Relaxed structures: SrLaGaO4

In SrLaGaO4, one Ga atom in 5 was replaced by Si, Zn or Pb. All runs used one cell of 35 atoms, in which the atoms and the lattice relaxed.

Si substituting for Ga in SrLaGaO4 (I4mm), 1 in 5, spin-polarized, relaxed in PBEsol (Quantum ESPRESSO):
{"group": "I4", "cell": {"a": 8.499, "c": 12.481}, "sites": [["Ga", "8c", 0.1026, 0.699, 0.894], ["La", "2a", 0, 0, 0.0453], ["La", "8c", 0.1013, 0.6987, 0.5442], ["O", "2a", 0, 0, 0.2468], ["O", "2a", 0, 0, 0.5542], ["O", "4b", 0, 0.5, 0.4036], ["O", "8c", 0.0924, 0.1874, 0.4025], ["O", "8c", 0.1009, 0.2002, 0.9046], ["O", "8c", 0.1029, 0.6998, 0.7325], ["O", "8c", 0.1043, 0.6985, 0.0639], ["Si", "2a", 0, 0, 0.3957], ["Sr", "2a", 0, 0, 0.7556], ["Sr", "8c", 0.1008, 0.6991, 0.257]]}

Zn substituting for Ga in SrLaGaO4 (I4mm), 1 in 5, spin-polarized, relaxed in PBEsol (Quantum ESPRESSO):
{"group": "I4", "cell": {"a": 8.57, "c": 12.566}, "sites": [["Ga", "8c", 0.0986, 0.6999, 0.8924], ["La", "2a", 0, 0, 0.0404], ["La", "8c", 0.0983, 0.7023, 0.5422], ["O", "2a", 0, 0, 0.2216], ["O", "2a", 0, 0, 0.5731], ["O", "4b", 0, 0.5, 0.405], ["O", "8c", 0.0999, 0.2019, 0.4066], ["O", "8c", 0.1004, 0.6997, 0.7313], ["O", "8c", 0.1007, 0.6978, 0.0653], ["O", "8c", 0.1011, 0.2009, 0.9056], ["Sr", "2a", 0, 0, 0.7598], ["Sr", "8c", 0.0988, 0.7028, 0.2574], ["Zn", "2a", 0, 0, 0.3921]]}

Pb substituting for Ga in SrLaGaO4 (I4mm), 1 in 5, spin-polarized, relaxed in PBEsol (Quantum ESPRESSO):
35
Lattice="7.9327 -3.9124 -0.0144 -3.9634 -7.8189 -0.0039 5.9559 1.9462 -6.3154" pbc="T T T"
O 9.924 -7.839 -6.265
O 5.964 -3.827 -6.283
O 3.966 -1.948 -6.263
Ga 5.958 -1.913 -6.272
Ga 9.924 -1.948 -6.254
Pb 5.981 -6.025 -6.218
Ga 9.956 -5.877 -6.197
O 9.901 -3.899 -6.197
Ga 1.899 -5.878 -6.055
O 3.785 -5.925 -6.074
Sr 7.95 -3.874 -4.558
Sr 3.849 -7.928 -4.48
Sr 3.979 -3.839 -4.536
Sr 3.927 0.002 -4.493
Sr 7.996 -7.852 -4.404
O 9.932 -1.659 -4.308
O 9.839 -5.919 -4.186
O 6.008 -1.874 -4.165
O 1.714 -5.968 -4.105
O 6.405 -5.847 -3.955
O 3.95 -4.545 -2.272
O -0.573 -7.661 -2.183
O 8.112 -3.667 -2.158
O 4.227 -7.899 -2.11
O 0.03 -3.973 -2.02
La 5.957 -9.716 -1.814
La 2.016 -5.706 -1.783
La 6.256 -2.061 -1.812
La 1.775 -1.764 -1.83
La 5.818 -5.955 -1.746
O 4.01 -2.22 -0.854
O 2.161 -7.803 -0.451
O 5.952 -3.91 -0.167
O 1.994 -3.812 -0.083
O -0.084 -1.927 -0.127
